Relaxed structures: Nb5Ga

A uniaxial stress strained Nb5Ga along [100]. Positive strain is tensile. Indices refer to the conventional cell of the ordered crystal (P2/m). On the cubic axes of the simpler crystal in which Ga and Nb aren't told apart, [100] is of the type <110>. The atoms and the rest of the lattice relaxed, so that the only stress is the imposed one.

Nb5Ga (P2/m), relaxed in optPBE-vdW (VASP):
{"group": "P2/m", "cell": {"a": 4.499, "b": 3.444, "c": 7.21, "beta": 108.17}, "sites": [["Ga", "1e", 0.5, 0.5, 0], ["Nb", "1a", 0, 0, 0], ["Nb", "2m", 0.3309, 0, 0.6621], ["Nb", "2n", 0.1608, 0.5, 0.3214]]}

Nb5Ga (P2/m), relaxed in r2SCAN+D3(BJ) (our DFT code):
{"group": "P2/m", "cell": {"a": 4.441, "b": 3.423, "c": 7.136, "beta": 108.13}, "sites": [["Ga", "1e", 0.5, 0.5, 0], ["Nb", "1a", 0, 0, 0], ["Nb", "2m", 0.3316, 0, 0.6635], ["Nb", "2n", 0.1601, 0.5, 0.32]]}

Nb5Ga (P2/m), relaxed in HISS (our DFT code):
{"group": "P2/m", "cell": {"a": 4.382, "b": 3.471, "c": 7.177, "beta": 107.75}, "sites": [["Ga", "1e", 0.5, 0.5, 0], ["Nb", "1a", 0, 0, 0], ["Nb", "2m", 0.3322, 0, 0.665], ["Nb", "2n", 0.1588, 0.5, 0.3174]]}

Nb5Ga (P2/m), relaxed in optB88-vdW (CP2K):
{"group": "P2/m", "cell": {"a": 4.492, "b": 3.436, "c": 7.199, "beta": 108.15}, "sites": [["Ga", "1e", 0.5, 0.5, 0], ["Nb", "1a", 0, 0, 0], ["Nb", "2m", 0.3305, 0, 0.6614], ["Nb", "2n", 0.1608, 0.5, 0.3213]]}

Nb5Ga (P2/m), -1.5% uniaxial strain along [100], relaxed in r2SCAN (our DFT code):
{"group": "P2/m", "cell": {"a": 4.405, "b": 3.463, "c": 7.199, "beta": 107.81}, "sites": [["Ga", "1e", 0.5, 0.5, 0], ["Nb", "1a", 0, 0, 0], ["Nb", "2m", 0.332, 0, 0.6644], ["Nb", "2n", 0.1596, 0.5, 0.319]]}

Nb5Ga (P2/m), -1.5% uniaxial strain along [100], relaxed in PBEsol (our DFT code) (doubtful: it relaxed to a cell whose proportions differ from the given one's by over 8%):
{"group": "P2/m", "cell": {"a": 4.376, "b": 3.421, "c": 7.143, "beta": 107.83}, "sites": [["Ga", "1e", 0.5, 0.5, 0], ["Nb", "1a", 0, 0, 0], ["Nb", "2m", 0.3315, 0, 0.6634], ["Nb", "2n", 0.1602, 0.5, 0.3202]]}

Nb5Ga (P2/m), -1.5% uniaxial strain along [100], relaxed in r2SCAN+D3(BJ) (our DFT code):
{"group": "P2/m", "cell": {"a": 4.376, "b": 3.444, "c": 7.16, "beta": 107.79}, "sites": [["Ga", "1e", 0.5, 0.5, 0], ["Nb", "1a", 0, 0, 0], ["Nb", "2m", 0.3322, 0, 0.6647], ["Nb", "2n", 0.1596, 0.5, 0.319]]}

Nb5Ga (P2/m), -1.5% uniaxial strain along [100], relaxed in HSE06 (our DFT code):
{"group": "P2/m", "cell": {"a": 4.372, "b": 3.461, "c": 7.186, "beta": 107.62}, "sites": [["Ga", "1e", 0.5, 0.5, 0], ["Nb", "1a", 0, 0, 0], ["Nb", "2m", 0.3314, 0, 0.6636], ["Nb", "2n", 0.1594, 0.5, 0.318]]}

Nb5Ga (P2/m), -0.75% uniaxial strain along [100], relaxed in r2SCAN (our DFT code):
{"group": "P2/m", "cell": {"a": 4.439, "b": 3.452, "c": 7.187, "beta": 107.98}, "sites": [["Ga", "1e", 0.5, 0.5, 0], ["Nb", "1a", 0, 0, 0], ["Nb", "2m", 0.3317, 0, 0.6638], ["Nb", "2n", 0.1598, 0.5, 0.3195]]}

Nb5Ga (P2/m), -0.75% uniaxial strain along [100], relaxed in PBEsol (our DFT code) (doubtful: it relaxed to a cell whose proportions differ from the given one's by over 8%):
{"group": "P2/m", "cell": {"a": 4.41, "b": 3.409, "c": 7.132, "beta": 108.0}, "sites": [["Ga", "1e", 0.5, 0.5, 0], ["Nb", "1a", 0, 0, 0], ["Nb", "2m", 0.3312, 0, 0.6628], ["Nb", "2n", 0.1605, 0.5, 0.3206]]}

Nb5Ga (P2/m), -0.75% uniaxial strain along [100], relaxed in r2SCAN+D3(BJ) (our DFT code):
{"group": "P2/m", "cell": {"a": 4.41, "b": 3.433, "c": 7.148, "beta": 107.96}, "sites": [["Ga", "1e", 0.5, 0.5, 0], ["Nb", "1a", 0, 0, 0], ["Nb", "2m", 0.3319, 0, 0.6641], ["Nb", "2n", 0.1598, 0.5, 0.3195]]}

Nb5Ga (P2/m), -0.75% uniaxial strain along [100], relaxed in HSE06 (our DFT code):
{"group": "P2/m", "cell": {"a": 4.405, "b": 3.449, "c": 7.172, "beta": 107.8}, "sites": [["Ga", "1e", 0.5, 0.5, 0], ["Nb", "1a", 0, 0, 0], ["Nb", "2m", 0.3313, 0, 0.6633], ["Nb", "2n", 0.1595, 0.5, 0.3184]]}

Nb5Ga (P2/m), +0.75% uniaxial strain along [100], relaxed in r2SCAN (our DFT code):
{"group": "P2/m", "cell": {"a": 4.506, "b": 3.432, "c": 7.16, "beta": 108.34}, "sites": [["Ga", "1e", 0.5, 0.5, 0], ["Nb", "1a", 0, 0, 0], ["Nb", "2m", 0.3311, 0, 0.6625], ["Nb", "2n", 0.1604, 0.5, 0.3207]]}

Nb5Ga (P2/m), +0.75% uniaxial strain along [100], relaxed in PBEsol (our DFT code) (doubtful: it relaxed to a cell whose proportions differ from the given one's by over 8%):
{"group": "P2/m", "cell": {"a": 4.476, "b": 3.389, "c": 7.111, "beta": 108.34}, "sites": [["Ga", "1e", 0.5, 0.5, 0], ["Nb", "1a", 0, 0, 0], ["Nb", "2m", 0.3306, 0, 0.6616], ["Nb", "2n", 0.161, 0.5, 0.3217]]}

Nb5Ga (P2/m), +0.75% uniaxial strain along [100], relaxed in r2SCAN+D3(BJ) (our DFT code):
{"group": "P2/m", "cell": {"a": 4.476, "b": 3.413, "c": 7.122, "beta": 108.31}, "sites": [["Ga", "1e", 0.5, 0.5, 0], ["Nb", "1a", 0, 0, 0], ["Nb", "2m", 0.3313, 0, 0.6629], ["Nb", "2n", 0.1603, 0.5, 0.3206]]}

Nb5Ga (P2/m), +0.75% uniaxial strain along [100], relaxed in HSE06 (our DFT code):
{"group": "P2/m", "cell": {"a": 4.472, "b": 3.43, "c": 7.15, "beta": 108.18}, "sites": [["Ga", "1e", 0.5, 0.5, 0], ["Nb", "1a", 0, 0, 0], ["Nb", "2m", 0.3307, 0, 0.6622], ["Nb", "2n", 0.1599, 0.5, 0.3194]]}

Nb5Ga (P2/m), +1.5% uniaxial strain along [100], relaxed in r2SCAN (our DFT code):
{"group": "P2/m", "cell": {"a": 4.539, "b": 3.424, "c": 7.147, "beta": 108.51}, "sites": [["Ga", "1e", 0.5, 0.5, 0], ["Nb", "1a", 0, 0, 0], ["Nb", "2m", 0.3307, 0, 0.6618], ["Nb", "2n", 0.1607, 0.5, 0.3212]]}

Nb5Ga (P2/m), +1.5% uniaxial strain along [100], relaxed in PBEsol (our DFT code) (doubtful: it relaxed to a cell whose proportions differ from the given one's by over 8%):
{"group": "P2/m", "cell": {"a": 4.51, "b": 3.381, "c": 7.099, "beta": 108.52}, "sites": [["Ga", "1e", 0.5, 0.5, 0], ["Nb", "1a", 0, 0, 0], ["Nb", "2m", 0.3303, 0, 0.661], ["Nb", "2n", 0.1612, 0.5, 0.3222]]}

Nb5Ga (P2/m), +1.5% uniaxial strain along [100], relaxed in optPBE-vdW (VASP):
{"group": "P2/m", "cell": {"a": 4.564, "b": 3.427, "c": 7.187, "beta": 108.51}, "sites": [["Ga", "1e", 0.5, 0.5, 0], ["Nb", "1a", 0, 0, 0], ["Nb", "2m", 0.3303, 0, 0.661], ["Nb", "2n", 0.1613, 0.5, 0.3225]]}

Nb5Ga (P2/m), +1.5% uniaxial strain along [100], relaxed in r2SCAN+D3(BJ) (our DFT code):
{"group": "P2/m", "cell": {"a": 4.51, "b": 3.405, "c": 7.109, "beta": 108.49}, "sites": [["Ga", "1e", 0.5, 0.5, 0], ["Nb", "1a", 0, 0, 0], ["Nb", "2m", 0.331, 0, 0.6622], ["Nb", "2n", 0.1606, 0.5, 0.3211]]}

Nb5Ga (P2/m), +1.5% uniaxial strain along [100], relaxed in HSE06 (our DFT code):
{"group": "P2/m", "cell": {"a": 4.505, "b": 3.424, "c": 7.13, "beta": 108.39}, "sites": [["Ga", "1e", 0.5, 0.5, 0], ["Nb", "1a", 0, 0, 0], ["Nb", "2m", 0.3301, 0, 0.6611], ["Nb", "2n", 0.1602, 0.5, 0.32]]}

Nb5Ga (P2/m), +1.5% uniaxial strain along [100], relaxed in HISS (our DFT code):
{"group": "P2/m", "cell": {"a": 4.452, "b": 3.442, "c": 7.146, "beta": 108.12}, "sites": [["Ga", "1e", 0.5, 0.5, 0], ["Nb", "1a", 0, 0, 0], ["Nb", "2m", 0.3318, 0, 0.664], ["Nb", "2n", 0.1593, 0.5, 0.3182]]}

Nb5Ga (P2/m), +1.5% uniaxial strain along [100], relaxed in optB88-vdW (CP2K):
{"group": "P2/m", "cell": {"a": 4.557, "b": 3.42, "c": 7.174, "beta": 108.5}, "sites": [["Ga", "1e", 0.5, 0.5, 0], ["Nb", "1a", 0, 0, 0], ["Nb", "2m", 0.33, 0, 0.6603], ["Nb", "2n", 0.1614, 0.5, 0.3223]]}

Nb5Ga (P2/m), +1.5% uniaxial strain along [100], other dimensions held, relaxed in r2SCAN (our DFT code):
{"group": "P2/m", "cell": {"a": 4.539, "b": 3.441, "c": 7.184, "beta": 108.41}, "sites": [["Ga", "1e", 0.5, 0.5, 0], ["Nb", "1a", 0, 0, 0], ["Nb", "2m", 0.3308, 0, 0.662], ["Nb", "2n", 0.1605, 0.5, 0.321]]}

Nb5Ga (P2/m), +1.5% uniaxial strain along [100], other dimensions held, relaxed in PBEsol (our DFT code) (doubtful: it relaxed to a cell whose proportions differ from the given one's by over 8%):
{"group": "P2/m", "cell": {"a": 4.51, "b": 3.399, "c": 7.132, "beta": 108.42}, "sites": [["Ga", "1e", 0.5, 0.5, 0], ["Nb", "1a", 0, 0, 0], ["Nb", "2m", 0.3303, 0, 0.6611], ["Nb", "2n", 0.1611, 0.5, 0.322]]}

Nb5Ga (P2/m), +1.5% uniaxial strain along [100], other dimensions held, relaxed in r2SCAN+D3(BJ) (our DFT code):
{"group": "P2/m", "cell": {"a": 4.51, "b": 3.422, "c": 7.145, "beta": 108.39}, "sites": [["Ga", "1e", 0.5, 0.5, 0], ["Nb", "1a", 0, 0, 0], ["Nb", "2m", 0.3311, 0, 0.6624], ["Nb", "2n", 0.1605, 0.5, 0.3208]]}

Nb5Ga (P2/m), +1.5% uniaxial strain along [100], other dimensions held, relaxed in HSE06 (our DFT code):
{"group": "P2/m", "cell": {"a": 4.505, "b": 3.439, "c": 7.172, "beta": 108.25}, "sites": [["Ga", "1e", 0.5, 0.5, 0], ["Nb", "1a", 0, 0, 0], ["Nb", "2m", 0.3303, 0, 0.6614], ["Nb", "2n", 0.1601, 0.5, 0.3197]]}
